Ce4PdPtN4 (Cmmm)

This crystal was built from La2PtN2 (I4/mmm) by replacing 50% of the Pt by Pd in an ordered pattern, then replacing La by Ce.

We optimised the atoms and lattice with plane-wave r2SCAN in VASP, keeping the symmetry. We then ran TASK (VASP) on the result. For comparison we relaxed it with PBEsol (VASP) and the machine-learned potential PET-OMat-S.

Computing times, on virtual CPUs of a shared Intel Xeon server
Method | k-points | One run
r2SCAN (VASP) | 6×6×6 | 4.1 min on 4 CPUs
PBEsol (VASP) | 6×6×6 | 2 min on 4 CPUs
TASK (VASP) | 6×6×6 | 4.8 min on 2 CPUs
PET-OMat-S | n/a | under 1 s on 1 CPU
One run is the wall time to compute the 10-atom cell from scratch, at fixed geometry with those k-points, plus any analysis of its bands, orbitals and charges, which differs between methods.

PBEsol: Without U the 4f levels lie too near the Fermi level. TASK is a meta-GGA for band gaps, whose exchange depends strongly on the kinetic energy density, with LDA correlation. The density of states is a broadened average over interpolated bands, and can be 20% or more from the value at the Fermi level itself.

The crystal is orthorhombic (Cmmm). Its primitive cell in POSCAR format:
Ce4PdPtN4
1.0
-3.5802 3.5802 0
-3.5797 -3.5797 0
1.7899 1.7899 6.2851
N Ce Pd Pt
4 4 1 1
Direct
0 0.1659 0.3319
0.5 0.6645 0.3289
0.5 0.3355 0.6711
0 0.8341 0.6681
0 0.3498 0.6996
0.5 0.8491 0.6981
0.5 0.1509 0.3019
0 0.6502 0.3004
0 0 0
0.5 0.5 0

At 0 K, PET-OMat-S finds no imaginary vibration in a supercell of 80 atoms.

Formation energy (eV/atom): r2SCAN gives −1.489, PBEsol gives −1.386, PET-OMat-S gives −1.346
Volume per atom (Å³): r2SCAN gives 16.11, PBEsol gives 15.65, PET-OMat-S gives 16.25
Bulk modulus (GPa): PET-OMat-S gives 134
Density of states at E_F (states/eV per atom): r2SCAN gives 1.43, PBEsol gives 1.85, TASK gives 1.22

It has no band gap in r2SCAN, and the states at the Fermi level are mainly Ce f. The hybrid HSE06 in the program VASP has no result, as it failed a test of convergence.